Relaxed structures: Ga2Al2As3Sb

One point defect at a time was put into Ga2Al2As3Sb: Ga vacancy (next to 4 As); As vacancy (next to 4 Al). The perfect cell has 32 atoms. Its lattice was held, and the atoms relaxed.

A neutral Ga vacancy (next to 4 As) in Ga2Al2As3Sb (R3m), 32-atom cell, relaxed in PBEsol (VASP):
{"group": "R3m", "cell": {"a": 8.182, "c": 40.154}, "sites": [["Al", "3a", 0, 0, 0.2448], ["Al", "3a", 0, 0, 0.4975], ["Al", "9b", 0.0086, 0.5043, 0.4963], ["Al", "9b", 0.1668, 0.3336, 0.5786], ["As", "3a", 0, 0, 0.0665], ["As", "3a", 0, 0, 0.5595], ["As", "3a", 0, 0, 0.8066], ["As", "9b", 0.001, 0.5005, 0.8121], ["As", "9b", 0.0014, 0.5007, 0.5589], ["As", "9b", 0.1781, 0.3562, 0.4014], ["Ga", "3a", 0, 0, 0.0062], ["Ga", "9b", 0.1667, 0.3335, 0.3417], ["Ga", "9b", 0.1713, 0.3425, 0.0836], ["Sb", "3a", 0, 0, 0.3126], ["Sb", "9b", 0.0018, 0.5009, 0.3124]]}

A neutral As vacancy (next to 4 Al) in Ga2Al2As3Sb (R3m), 32-atom cell, spin-polarized, relaxed in PBEsol (VASP):
{"group": "R3m", "cell": {"a": 8.182, "c": 40.154}, "sites": [["Al", "3a", 0, 0, 0.012], ["Al", "3a", 0, 0, 0.7448], ["Al", "9b", 0.0211, 0.5106, 0.7411], ["Al", "9b", 0.1685, 0.3369, 0.3317], ["As", "3a", 0, 0, 0.3131], ["As", "3a", 0, 0, 0.5664], ["As", "9b", 0.0008, 0.5004, 0.0597], ["As", "9b", 0.167, 0.3339, 0.8984], ["As", "9b", 0.1725, 0.345, 0.6484], ["Ga", "3a", 0, 0, 0.252], ["Ga", "3a", 0, 0, 0.5033], ["Ga", "9b", 0.1677, 0.3354, 0.8375], ["Ga", "9b", 0.1689, 0.3378, 0.5862], ["Sb", "3a", 0, 0, 0.8117], ["Sb", "9b", 0.0034, 0.5017, 0.8093]]}
